Crystal record: HfZr2NbO8 (P2/m)

HfZr2NbO8 was modelled from HfZr2TiO8 (P2/m; itself made from ZrO2 by substitution) by replacing Ti by Nb.

Method
VASP relaxed the cell in PBEsol, with PBE PAW potentials (O, Zr_sv, Nb_sv, Hf_pv), a 520 eV cutoff, Gaussian smearing of 0.1 eV. A copy was also relaxed with the machine-learned potential MACE-MPA-0.

Computing times, on virtual CPUs of a shared server
Method | k-points | One run
PBEsol (VASP) | 6×9×6 | 2.4 min on 4 CPUs
rSCAN (VASP) | 6×9×6 | 6.8 min on 4 CPUs
MACE-MPA-0 | n/a | under 1 s on 1 CPU
One run is the wall time to compute the 12-atom cell from scratch, at fixed geometry with those k-points, plus any analysis of its bands, orbitals and charges, which differs between methods.

A machine-learned potential finds that this structure, once disturbed, distorts and gains at least 21 meV per atom. The density of states is a broadened average over interpolated bands, and can be 20% or more from the value at the Fermi level itself. The orbitals' densities at the program's own Fermi level add up to more than the PBEsol density of states. Two such values in three are over 10% too low, and some by half.

Structure
The crystal is monoclinic (P2/m). Its primitive cell in JSON:
{"lattice_angstrom": [[6.1419, 0.0, 0.007], [0.0, 3.5606, 0.0], [-2.0406, 0.0, 5.8058]], "species": ["O", "O", "O", "O", "O", "O", "O", "O", "Nb", "Zr", "Zr", "Hf"], "fractional": [[0.8715, 0.5, 0.1251], [0.619, 0.5, 0.377], [0.8703, 0.0, 0.6229], [0.6208, 0.0, 0.8718], [0.3792, 0.0, 0.1282], [0.1297, 0.0, 0.3771], [0.381, 0.5, 0.623], [0.1285, 0.5, 0.8749], [0.5, 0.0, 0.5], [0.0, 0.0, 0.0], [0.0, 0.5, 0.5], [0.5, 0.5, 0.0]]}

Stability
At 0 K, MACE-MPA-0 finds it unstable, with imaginary vibration at the zone centre (down to 195i cm⁻¹).

Properties
Property | PBEsol | MACE-MPA-0
Formation energy (eV/atom) | −3.264 | −3.254
Volume per atom (Å³) | 10.58 | 11.06
Bulk modulus (GPa) | n/a | 248
Density of states within 0.4 eV of E_F (states/eV per atom) | 0.33 | n/a

It has no band gap in PBEsol, and the states at the Fermi level are mainly Nb d.